Cs2Sr2BiAs (P4mm)

This crystal was built from Cs2Sr2PAs (P4mm) by replacing P by Bi.

How was it computed?
We optimised the atoms and lattice with plane-wave r2SCAN in VASP, keeping the symmetry. For comparison we relaxed it with PBEsol (VASP).

Computing times, on virtual CPUs of a shared AMD EPYC server
Method | k-points | One run
r2SCAN (VASP) | 5×5×3 | not given
PBEsol (VASP) | 5×5×3 | not given
MS2 (GPAW) | 5×5×3 | 6.2 min on 2 CPUs
mTASK (VASP) | 5×5×3 | not given
sX-LDA (VASP) | 3×3×2 | not given
HSE06 (VASP) | 3×3×2 | not given
One run is the wall time to compute the 6-atom cell from scratch, at fixed geometry with those k-points, plus any analysis of its bands, orbitals and charges, which differs between methods.

Spin-orbit coupling is left out of the properties listed below, though the crystal holds Bi. For the thermal conductivity, force constants were fitted to randomly displaced supercells, with k-meshes of their own, for the phonons' Boltzmann equation with three-phonon, four-phonon and isotope scattering. The crystal is perfect, ordered and at its 0 K volume, and conduction and scattering by electrons are left out. With r2SCAN or PBEsol, half of about 90 measured crystals came within a fifth and nine in ten within a factor of 2, not counting the softest and most anharmonic, for which no value is given. Heat that tunnels between modes is added, by Wigner's formula. Where no program gave Born charges under r2SCAN, PBEsol's were used, which in eleven tests changed a value by up to 4%. Where vibrations are sensitive to thermal motion, as here, PBEsol has typically come out a sixth too low. A random alloy can conduct several times less than an ordered one, and tens of times less if its masses differ widely.

Where are the atoms?
The crystal is tetragonal (P4mm). Its primitive cell in POSCAR format:
Cs2Sr2BiAs
1.0
5.6234 0 0
0 5.6234 0
0 0 8.7258
Bi As Sr Cs
1 1 2 2
Direct
0.5 0.5 0.8208
0 0 0.4419
0.5 0 0.608
0 0.5 0.608
0 0 0.0023
0.5 0.5 0.2533

What does the calculation predict?
Method | Band gap (eV) | Formation energy (eV/atom) | Volume per atom (Å³) | Mean lattice thermal conductivity at 300 K (W/(m K))
r2SCAN | 1.35 | −0.950 | 45.99 | 0.625
PBEsol | 0.90 | −0.764 | 44.08 | n/a

In r2SCAN the gap is direct; the valence edge is mainly Bi p; the conduction edge is mainly Bi s, Cs s and As s. mTASK in the program VASP disagrees on the band gap, giving 3.41 eV.

What is known of its stability?
At 0 K, r2SCAN finds no imaginary vibration at the zone centre, though PBEsol finds a vibration that is very soft or unstable.